Relaxed structures: Zr8N7

In Zr8N7, one N atom in 14 (site 4 of 4) was replaced by O, P or S. All runs used one cell of 30 atoms, in which the atoms and the lattice relaxed.

Zr8N7 (C2/m), relaxed in BEEF-vdW (VASP):
{"group": "C2/m", "cell": {"a": 11.29, "b": 6.523, "c": 5.635, "beta": 109.67}, "sites": [["N", "2a", 0, 0, 0], ["N", "4e", 0.25, 0.25, 0], ["N", "4h", 0, 0.2489, 0.5], ["N", "4i", 0.2491, 0, 0.4986], ["Zr", "4i", 0.1249, 0, 0.749], ["Zr", "4i", 0.1278, 0.5, 0.7426], ["Zr", "8j", 0.1273, 0.2442, 0.2563]]}

Zr8N7 (C2/m), relaxed in HSE06 (our DFT code):
{"group": "C2/m", "cell": {"a": 11.19, "b": 6.47, "c": 5.587, "beta": 109.68}, "sites": [["N", "2a", 0, 0, 0], ["N", "4e", 0.25, 0.25, 0], ["N", "4h", 0, 0.2489, 0.5], ["N", "4i", 0.2493, 0, 0.5], ["Zr", "4i", 0.1249, 0, 0.7482], ["Zr", "4i", 0.1283, 0.5, 0.7416], ["Zr", "8j", 0.1279, 0.2434, 0.2575]]}

O substituting for N (site 4 of 4) in Zr8N7 (C2/m), 1 in 14, relaxed in r2SCAN (our DFT code):
30
Lattice="0 -6.486 0 -3.735 3.243 -5.2983 7.5073 3.243 -5.2953" pbc="T T T"
Zr 4.699 1.619 -9.267
Zr 4.699 4.867 -9.267
Zr 1.864 3.243 -9.239
N 2.83 -1.605 -7.937
N 0.028 0 -7.932
O 5.628 0 -7.936
N 2.83 1.605 -7.937
Zr 0.937 -1.588 -6.652
Zr 0.937 1.588 -6.652
Zr 3.814 3.243 -6.659
Zr 3.705 0 -6.587
N -3.728 -3.243 -5.297
N -0.921 -1.626 -5.298
N 4.698 -1.608 -5.308
N 1.886 0 -5.3
N -0.921 1.626 -5.298
N 4.698 1.608 -5.308
Zr 0.003 -3.243 -3.969
Zr 5.63 -3.243 -3.974
Zr 0.017 0 -3.974
Zr 2.833 -1.59 -3.944
Zr 2.833 1.59 -3.944
N 3.745 0 -2.654
N 0.936 -1.62 -2.648
N -1.854 0 -2.646
N 0.936 1.62 -2.648
Zr 1.912 -3.243 -1.354
Zr -0.927 -4.936 -1.326
Zr -0.927 -1.55 -1.326
Zr 1.876 0 -1.329

O substituting for N (site 4 of 4) in Zr8N7 (C2/m), 1 in 14, relaxed in PBEsol (our DFT code):
30
Lattice="0 -6.446 0 -3.708 3.223 -5.2496 7.4533 3.223 -5.2468" pbc="T T T"
Zr 4.677 1.592 -9.168
Zr 4.677 4.854 -9.168
Zr 1.844 3.223 -9.15
N 2.808 -1.607 -7.867
N 0.021 0 -7.863
O 5.595 0 -7.854
N 2.808 1.607 -7.867
Zr 0.927 -1.573 -6.596
Zr 0.927 1.573 -6.596
Zr 3.789 3.223 -6.601
Zr 3.684 0 -6.533
N -0.915 -1.613 -5.25
N 4.665 -1.601 -5.257
N 1.872 0 -5.251
N -0.915 1.613 -5.25
N 4.665 1.601 -5.257
Zr -0.012 -3.223 -3.923
Zr 5.589 -3.223 -3.935
Zr 2.815 -1.574 -3.903
Zr 0.015 0 -3.937
Zr 2.815 1.574 -3.903
N 0.932 -4.83 -2.624
N 0.932 -1.615 -2.624
N -1.847 0 -2.625
N 3.723 0 -2.63
Zr -0.925 -4.907 -1.324
Zr 1.905 -3.223 -1.347
Zr -0.925 -1.539 -1.324
Zr 1.865 0 -1.316
N 0.003 0 -0.002

O substituting for N (site 4 of 4) in Zr8N7 (C2/m), 1 in 14, relaxed in BEEF-vdW (VASP):
30
Lattice="0 -6.5124 0 -3.75 3.2562 -5.3168 7.5375 3.2562 -5.3138" pbc="T T T"
Zr 4.718 1.626 -9.3
Zr 1.87 3.256 -9.273
Zr 4.718 4.886 -9.3
N 2.841 -1.616 -7.965
N 0.025 0 -7.96
O 5.655 0 -7.961
N 2.841 1.616 -7.965
Zr 0.941 -1.594 -6.676
Zr 0.941 1.594 -6.676
Zr 3.828 3.256 -6.679
Zr 3.715 0 -6.609
N -3.743 -3.256 -5.315
N -0.925 -1.632 -5.317
N 4.718 -1.615 -5.327
N 1.892 0 -5.318
N -0.925 1.632 -5.317
N 4.718 1.615 -5.327
Zr 0.006 -3.256 -3.989
Zr 5.652 -3.256 -3.985
Zr 2.844 -1.596 -3.957
Zr 0.018 0 -3.987
Zr 2.844 1.596 -3.957
N 0.94 -4.882 -2.657
N 0.94 -1.631 -2.657
N -1.864 0 -2.655
N 3.762 0 -2.664
Zr 1.921 -3.256 -1.357
Zr -0.929 -4.958 -1.329
Zr -0.929 -1.554 -1.329
Zr 1.885 0 -1.336

O substituting for N (site 4 of 4) in Zr8N7 (C2/m), 1 in 14, relaxed in HSE06 (our DFT code):
30
Lattice="0 -6.4572 0 -3.7145 3.2286 -5.2694 7.4671 3.2286 -5.2671" pbc="T T T"
Zr 1.885 0 -9.217
Zr 4.682 1.6 -9.206
Zr 1.848 3.229 -9.187
Zr 4.682 4.857 -9.206
N 2.814 -1.606 -7.894
N 0.024 0 -7.895
O 5.603 0 -7.882
N 2.814 1.606 -7.894
Zr 0.929 -1.574 -6.623
Zr 3.685 0 -6.559
Zr 0.929 1.574 -6.623
Zr 3.801 3.229 -6.623
N -0.916 -1.617 -5.271
N 4.673 -1.599 -5.28
N 1.875 0 -5.272
N -0.916 1.617 -5.271
N 4.673 1.599 -5.28
N -3.707 3.229 -5.269
Zr -0.008 -3.229 -3.947
Zr 2.82 -1.576 -3.918
Zr 0.017 0 -3.947
Zr 2.82 1.576 -3.918
N 0.931 -4.839 -2.633
N 0.931 -1.619 -2.633
N -1.847 0 -2.639
N 3.728 0 -2.635
Zr -0.926 -4.923 -1.326
Zr 1.909 -3.229 -1.349
Zr -0.926 -1.535 -1.326
Zr 1.868 0 -1.327

P substituting for N (site 4 of 4) in Zr8N7 (C2/m), 1 in 14, relaxed in r2SCAN (our DFT code):
30
Lattice="0 -6.5744 0 -3.769 3.2872 -5.3375 7.5855 3.2872 -5.3413" pbc="T T T"
Zr 4.716 1.707 -9.379
Zr 4.716 4.867 -9.379
Zr 1.908 0 -9.323
N 2.837 -1.646 -8.001
N 0.034 0 -7.999
N 2.837 1.646 -8.001
N 5.706 3.287 -7.995
Zr 0.947 -1.599 -6.715
Zr 0.947 1.599 -6.715
Zr -1.85 3.287 -6.674
Zr 3.845 3.287 -6.712
Zr 3.699 0 -6.601
N -0.916 -1.627 -5.37
N -0.916 1.627 -5.37
N -3.743 -3.287 -5.307
N 4.729 -1.664 -5.322
N 1.872 0 -5.317
N 4.729 1.664 -5.322
Zr 0.114 -3.287 -4.068
Zr 2.868 -1.6 -3.966
Zr 0.017 0 -4.006
Zr 5.618 0 -3.96
Zr 2.868 1.6 -3.966
P -1.865 -3.287 -2.681
N 0.978 -1.614 -2.67
N 3.781 0 -2.672
N 0.978 1.614 -2.67
Zr 1.954 -3.287 -1.4
Zr -0.919 -5.064 -1.309
Zr -0.919 -1.51 -1.309

P substituting for N (site 4 of 4) in Zr8N7 (C2/m), 1 in 14, relaxed in PBEsol (our DFT code):
30
Lattice="0 -6.5267 0 -3.7414 3.2634 -5.2915 7.5292 3.2634 -5.2949" pbc="T T T"
Zr 4.684 1.692 -9.298
Zr 4.684 4.835 -9.298
Zr 1.896 0 -9.244
N 0.028 0 -7.934
N 2.819 1.641 -7.933
N 5.659 3.263 -7.929
N 2.819 4.885 -7.933
Zr 0.935 -1.583 -6.662
Zr 0.935 1.583 -6.662
Zr 3.824 3.263 -6.659
Zr -1.838 3.263 -6.614
Zr 3.668 0 -6.541
N -3.712 -3.263 -5.255
N 4.696 -1.65 -5.279
N -0.911 -1.617 -5.319
N 1.856 0 -5.27
N -0.911 1.617 -5.319
N 4.696 1.65 -5.279
Zr 0.107 -3.263 -4.029
Zr 0.013 0 -3.97
Zr 2.851 -1.583 -3.926
Zr 5.573 0 -3.924
Zr 2.851 1.583 -3.926
P -1.852 -3.263 -2.651
N 0.968 -1.613 -2.649
N 3.759 0 -2.646
N 0.968 1.613 -2.649
Zr 1.941 -3.263 -1.393
Zr -0.912 -5.033 -1.3
Zr -0.912 -1.494 -1.3

P substituting for N (site 4 of 4) in Zr8N7 (C2/m), 1 in 14, relaxed in BEEF-vdW (VASP):
30
Lattice="0 -6.5978 0 -3.7828 3.2989 -5.3536 7.6121 3.2989 -5.3567" pbc="T T T"
Zr 4.732 1.713 -9.406
Zr 4.732 4.884 -9.406
Zr 1.915 0 -9.349
N 0.03 0 -8.023
N 2.849 1.655 -8.026
N 5.724 3.299 -8.018
N 2.849 4.943 -8.026
Zr 0.95 -1.605 -6.736
Zr 0.95 1.605 -6.736
Zr -1.857 3.299 -6.696
Zr 3.858 3.299 -6.729
Zr 3.71 0 -6.622
N -0.921 -1.634 -5.383
N -0.921 1.634 -5.383
N -3.755 -3.299 -5.32
N 4.747 -1.669 -5.34
N 1.877 0 -5.332
N 4.747 1.669 -5.34
Zr 0.112 -3.299 -4.081
Zr 2.879 -1.605 -3.978
Zr 0.016 0 -4.016
Zr 5.638 0 -3.975
Zr 2.879 1.605 -3.978
P -1.872 -3.299 -2.688
N 0.979 -1.625 -2.679
N 3.797 0 -2.68
N 0.979 1.625 -2.679
Zr 1.96 -3.299 -1.402
Zr -0.922 -5.081 -1.313
Zr -0.922 -1.517 -1.313

P substituting for N (site 4 of 4) in Zr8N7 (C2/m), 1 in 14, relaxed in HSE06 (our DFT code):
30
Lattice="0 -6.5447 0 -3.7494 3.2723 -5.309 7.5463 3.2723 -5.3131" pbc="T T T"
Zr 1.895 0 -9.268
Zr 4.696 1.691 -9.322
Zr 4.696 4.854 -9.322
N 0.03 0 -7.963
N 2.824 1.643 -7.96
N 5.674 3.272 -7.961
N 2.824 4.902 -7.96
Zr 0.938 -1.587 -6.686
Zr 0.938 1.587 -6.686
Zr 3.833 3.272 -6.678
Zr 3.678 0 -6.571
Zr -1.838 3.272 -6.645
N -3.722 -3.272 -5.276
N 4.704 -1.657 -5.295
N -0.912 -1.62 -5.34
N 1.863 0 -5.289
N -0.912 1.62 -5.34
N 4.704 1.657 -5.295
Zr 0.105 -3.272 -4.043
Zr 0.016 0 -3.979
Zr 2.857 -1.587 -3.939
Zr 5.581 0 -3.939
Zr 2.857 1.587 -3.939
P -1.853 -3.272 -2.656
N 0.974 -1.611 -2.657
N 3.765 0 -2.652
N 0.974 1.611 -2.657
Zr 1.95 -3.272 -1.394
Zr -0.916 -5.048 -1.307
Zr -0.916 -1.497 -1.307

S substituting for N (site 4 of 4) in Zr8N7 (C2/m), 1 in 14, relaxed in r2SCAN (our DFT code):
30
Lattice="0 -6.5591 0 -3.7662 3.2796 -5.3368 7.5729 3.2796 -5.3358" pbc="T T T"
Zr 4.696 1.721 -9.386
Zr 4.696 4.838 -9.386
Zr 1.902 0 -9.323
Zr 1.852 3.28 -9.294
N 2.836 -1.634 -7.992
N 0.03 0 -7.992
N 2.836 1.634 -7.992
Zr 0.943 -1.597 -6.709
Zr 0.943 1.597 -6.709
Zr -1.853 3.28 -6.675
Zr 3.836 3.28 -6.704
Zr 3.668 0 -6.582
N -0.918 -1.632 -5.362
N -0.918 1.632 -5.362
N -3.731 -3.28 -5.3
N 4.726 -1.646 -5.331
N 1.865 0 -5.315
N 4.726 1.646 -5.331
Zr 0.133 -3.28 -4.084
Zr 2.861 -1.6 -3.969
Zr 0.022 0 -4.01
Zr 2.861 1.6 -3.969
S -1.865 -3.28 -2.688
N 0.965 -1.622 -2.665
N -1.876 0 -2.658
N 3.773 0 -2.667
N 0.965 1.622 -2.665
Zr 1.945 -3.28 -1.384
Zr -0.913 -5.06 -1.294
Zr -0.913 -1.499 -1.294

S substituting for N (site 4 of 4) in Zr8N7 (C2/m), 1 in 14, relaxed in PBEsol (our DFT code):
30
Lattice="0 -6.5158 0 -3.7382 3.2579 -5.288 7.5165 3.2579 -5.287" pbc="T T T"
Zr 4.671 1.693 -9.288
Zr 4.671 4.822 -9.288
Zr 1.889 0 -9.237
N 2.816 -1.634 -7.922
N 0.022 0 -7.925
N 2.816 1.634 -7.922
N 5.649 3.258 -7.924
Zr 0.932 -1.581 -6.654
Zr 0.932 1.581 -6.654
Zr -1.84 3.258 -6.613
Zr 3.814 3.258 -6.648
Zr 3.647 0 -6.529
N -3.705 -3.258 -5.25
N -0.913 -1.619 -5.311
N 4.692 -1.637 -5.281
N 1.852 0 -5.267
N -0.913 1.619 -5.311
N 4.692 1.637 -5.281
Zr 0.111 -3.258 -4.036
Zr 0.017 0 -3.969
Zr 2.843 -1.583 -3.926
Zr 5.572 0 -3.921
Zr 2.843 1.583 -3.926
S -1.849 -3.258 -2.65
N 0.958 -1.618 -2.644
N 3.751 0 -2.642
N 0.958 1.618 -2.644
Zr 1.933 -3.258 -1.378
Zr -0.907 -5.029 -1.291
Zr -0.907 -1.487 -1.291

S substituting for N (site 4 of 4) in Zr8N7 (C2/m), 1 in 14, relaxed in BEEF-vdW (VASP):
30
Lattice="0 -6.5843 0 -3.7807 3.2921 -5.3538 7.6007 3.2921 -5.3518" pbc="T T T"
Zr 4.713 1.727 -9.413
Zr 4.713 4.858 -9.413
Zr 1.909 0 -9.35
N 2.848 -1.645 -8.018
N 0.026 0 -8.019
N 2.848 1.645 -8.018
N 5.716 3.292 -8.018
Zr 0.946 -1.603 -6.732
Zr 0.946 1.603 -6.732
Zr -1.86 3.292 -6.698
Zr 3.85 3.292 -6.722
Zr 3.679 0 -6.604
N -0.923 -1.639 -5.377
N -0.923 1.639 -5.377
N -3.744 -3.292 -5.314
N 4.745 -1.651 -5.348
N 1.871 0 -5.331
N 4.745 1.651 -5.348
Zr 0.131 -3.292 -4.1
Zr 2.872 -1.605 -3.98
Zr 0.021 0 -4.019
Zr 5.639 0 -3.973
Zr 2.872 1.605 -3.98
S -1.871 -3.292 -2.694
N 0.966 -1.633 -2.675
N 3.79 0 -2.675
N 0.966 1.633 -2.675
Zr 1.951 -3.292 -1.387
Zr -0.915 -5.08 -1.297
Zr -0.915 -1.504 -1.297

S substituting for N (site 4 of 4) in Zr8N7 (C2/m), 1 in 14, relaxed in HSE06 (our DFT code):
30
Lattice="0 -6.5314 0 -3.7454 3.2657 -5.3062 7.5331 3.2657 -5.3066" pbc="T T T"
Zr 1.89 0 -9.265
Zr 4.681 1.696 -9.319
Zr 4.681 4.835 -9.319
N 0.025 0 -7.954
N 2.822 -1.634 -7.95
N 2.822 1.634 -7.95
Zr 0.936 -1.583 -6.678
Zr 0.936 1.583 -6.678
Zr 3.825 3.266 -6.669
Zr 3.65 0 -6.554
Zr -1.841 3.266 -6.645
N -3.71 -3.266 -5.271
N -0.913 -1.624 -5.333
N 4.702 -1.64 -5.301
N 1.856 0 -5.286
N -0.913 1.624 -5.333
N 4.702 1.64 -5.301
Zr 0.115 -3.266 -4.056
Zr 0.022 0 -3.981
Zr 2.848 -1.586 -3.942
Zr 5.581 0 -3.935
Zr 2.848 1.586 -3.942
S -1.85 -3.266 -2.654
N 0.961 -1.62 -2.652
N -1.868 0 -2.652
N 0.961 1.62 -2.652
N 3.758 0 -2.648
Zr 1.939 -3.266 -1.379
Zr -0.911 -5.046 -1.295
Zr -0.911 -1.485 -1.295
